Computed properties of Au5Ag4Bi (P3m1)

This crystal was built from Au5In4Bi (P3m1; itself made from Au3In2 by substitution) by replacing In by Ag.

How was it computed?
Our DFT code relaxed the cell in r2SCAN, with our DFT code's soft PAW datasets, plane waves to 500 eV, Gaussian smearing of 0.1 eV. A copy was also relaxed with PBEsol (VASP) and the machine-learned potential PET-OMAD-S.

Computing times, on virtual CPUs of a shared AMD EPYC server
Method | k-points | One run
r2SCAN (our DFT code) | 8×8×2 | 60 s on 1 CPU
PBEsol (VASP) | 8×8×2 | not given
r2SCAN+SOC (our DFT code) | 8×8×2 | 78 s on 2 CPUs
HSE06 (our DFT code) | 8×8×2 | 68 s on 6 CPUs
PET-OMAD-S | n/a | under 1 s on 1 CPU
One run is the wall time to compute the 10-atom cell from scratch, at fixed geometry with those k-points, plus any analysis of its bands, orbitals and charges, which differs between methods.

A machine-learned potential finds that this structure, once disturbed, distorts and gains at least 56 meV per atom. The density of states is a broadened average over interpolated bands, and can be 20% or more from the value at the Fermi level itself.

Where are the atoms?
data_Au5Ag4Bi
_symmetry_space_group_name_H-M 'P3m1'
_symmetry_Int_Tables_number 156
_cell_length_a 4.529
_cell_length_b 4.529
_cell_length_c 11.872
_cell_angle_alpha 90
_cell_angle_beta 90
_cell_angle_gamma 120
loop_
_atom_site_label
_atom_site_fract_x
_atom_site_fract_y
_atom_site_fract_z
Ag1 0.6667 0.3333 0.1708
Ag2 0.3333 0.6667 0.3117
Ag3 0.6667 0.3333 0.7054
Ag4 0.3333 0.6667 0.836
Au1 0.6667 0.3333 0.3983
Au2 0.3333 0.6667 0.0788
Au3 0 0 0.0082
Au4 0.6667 0.3333 0.9334
Au5 0 0 0.4737
Bi1 0.3333 0.6667 0.5837

What is known of its stability?
At 0 K, PET-OMAD-S finds almost no stiffness against one strain. In r2SCAN it is unstable against its elements.

What does the calculation predict?
Method | Formation energy (eV/atom) | Volume per atom (Å³) | Density of states at E_F (states/eV per atom)
r2SCAN | 0.120 | 21.09 | 0.30
PBEsol | 0.154 | 20.35 | 0.32
PET-OMAD-S | 0.168 | 20.33 | n/a

It has no band gap in r2SCAN, and the states at the Fermi level are mainly Au s, Bi p and Ag s. It has none in HSE06 either. BEEF-vdW in the program VASP disagrees on the volume per atom, giving 22.62 Å³.